Relaxed structures: HfZrO4

In HfZrO4, a fraction x of the Hf atoms was replaced by Ti. Every composition used one cell of 12 atoms with 2 of these sites, and the atoms and the lattice relaxed.

HfTiZr2O8 (P-42m), relaxed in PBE (GPAW):
{"group": "P-42m", "cell": {"a": 5.086, "c": 5.111}, "sites": [["Hf", "1d", 0.5, 0.5, 0], ["O", "4n", 0.2151, 0.2151, 0.206], ["O", "4n", 0.2918, 0.2918, 0.7033], ["Ti", "1a", 0, 0, 0], ["Zr", "2f", 0, 0.5, 0.5]]}

TiZrO4 (P4/nbm), unstable to distortion according to a learned potential, relaxed in PBE (GPAW):
{"group": "P4/nbm", "origin": 2, "cell": {"a": 5.116, "c": 4.908}, "sites": [["O", "8m", 0.0569, 0.5569, 0.2554], ["Ti", "2c", 0.25, 0.75, 0], ["Zr", "2b", 0.25, 0.25, 0.5]]}
